Relaxed structures: CaF2

In CaF2, every Ca atom was replaced by Sr or Ba. Each began in the structure of CaF2, and the atoms and the lattice relaxed within its symmetry.

CaF2 (Pnma), relaxed in LDA (GPAW):
{"group": "Pnma", "cell": {"a": 5.799, "b": 3.478, "c": 6.847}, "sites": [["Ca", "4c", 0.249, 0.25, 0.8867], ["F", "4c", 0.0233, 0.75, 0.6664], ["F", "4c", 0.143, 0.75, 0.0728]]}

CaF2 (Pnma), relaxed in optB88-vdW (SIESTA):
{"group": "Pnma", "cell": {"a": 5.966, "b": 3.59, "c": 7.013}, "sites": [["Ca", "4c", 0.249, 0.25, 0.8892], ["F", "4c", 0.0218, 0.75, 0.6658], ["F", "4c", 0.1433, 0.75, 0.0741]]}

SrF2 (Pnma), relaxed in r2SCAN (VASP):
{"group": "Pnma", "cell": {"a": 6.285, "b": 3.78, "c": 7.432}, "sites": [["F", "4c", 0.0265, 0.75, 0.6684], ["F", "4c", 0.143, 0.75, 0.0711], ["Sr", "4c", 0.2482, 0.25, 0.885]]}

SrF2 (Pnma), relaxed in LDA (GPAW):
{"group": "Pnma", "cell": {"a": 6.136, "b": 3.687, "c": 7.286}, "sites": [["F", "4c", 0.0287, 0.75, 0.6697], ["F", "4c", 0.1429, 0.75, 0.0703], ["Sr", "4c", 0.2487, 0.25, 0.8836]]}

BaF2 (Pnma), relaxed in r2SCAN (VASP):
{"group": "Pnma", "cell": {"a": 6.679, "b": 4.035, "c": 7.921}, "sites": [["Ba", "4c", 0.2491, 0.25, 0.8835], ["F", "4c", 0.0306, 0.75, 0.67], ["F", "4c", 0.1424, 0.75, 0.0689]]}

BaF2 (Pnma), relaxed in LDA (GPAW):
{"group": "Pnma", "cell": {"a": 6.535, "b": 3.943, "c": 7.796}, "sites": [["Ba", "4c", 0.2498, 0.25, 0.8816], ["F", "4c", 0.0338, 0.75, 0.6713], ["F", "4c", 0.1418, 0.75, 0.0679]]}

BaF2 (Pnma), relaxed in optB88-vdW (SIESTA):
{"group": "Pnma", "cell": {"a": 6.693, "b": 4.062, "c": 7.953}, "sites": [["Ba", "4c", 0.2493, 0.25, 0.8854], ["F", "4c", 0.03, 0.75, 0.6726], ["F", "4c", 0.1437, 0.75, 0.0703]]}
